Relaxed structures: Sc2AlGaO6

Biaxial strain was applied to Sc2AlGaO6 in the (0001) plane. Positive strain is tensile. The atoms and the rest of the lattice relaxed, so that the only stress is the imposed one.

Sc2AlGaO6 (R3), +1.2% biaxial strain in the (0001) plane, relaxed in PBE (Quantum ESPRESSO):
{"group": "R3", "cell": {"a": 5.227, "c": 13.552}, "sites": [["Al", "3a", 0, 0, 0.6483], ["Ga", "3a", 0, 0, 0.1436], ["O", "9b", 0.01, 0.6299, 0.9159], ["O", "9b", 0.0273, 0.306, 0.746], ["Sc", "3a", 0, 0, 0.3592], ["Sc", "3a", 0, 0, 0.863]]}

Sc2AlGaO6 (R3), +2.4% biaxial strain in the (0001) plane, relaxed in PBE (Quantum ESPRESSO):
{"group": "R3", "cell": {"a": 5.289, "c": 13.433}, "sites": [["Al", "3a", 0, 0, 0.6478], ["Ga", "3a", 0, 0, 0.1429], ["O", "9b", 0.0105, 0.6301, 0.9159], ["O", "9b", 0.0273, 0.3054, 0.7461], ["Sc", "3a", 0, 0, 0.3598], ["Sc", "3a", 0, 0, 0.8636]]}

Sc2AlGaO6 (R3), +3.6% biaxial strain in the (0001) plane, relaxed in PBE (Quantum ESPRESSO):
{"group": "R3", "cell": {"a": 5.351, "c": 13.32}, "sites": [["Al", "3a", 0, 0, 0.6473], ["Ga", "3a", 0, 0, 0.1421], ["O", "9b", 0.0109, 0.6304, 0.916], ["O", "9b", 0.0272, 0.305, 0.7461], ["Sc", "3a", 0, 0, 0.3602], ["Sc", "3a", 0, 0, 0.8642]]}

Sc2AlGaO6 (R3), +3.6% biaxial strain in the (0001) plane, other dimensions held, relaxed in PBE (Quantum ESPRESSO) (doubtful):
{"group": "R3", "cell": {"a": 5.351, "c": 13.678}, "sites": [["Al", "3a", 0, 0, 0.6474], ["Ga", "3a", 0, 0, 0.1409], ["O", "9b", 0.0101, 0.6323, 0.9173], ["O", "9b", 0.0255, 0.3051, 0.7471], ["Sc", "3a", 0, 0, 0.3567], ["Sc", "3a", 0, 0, 0.8618]]}
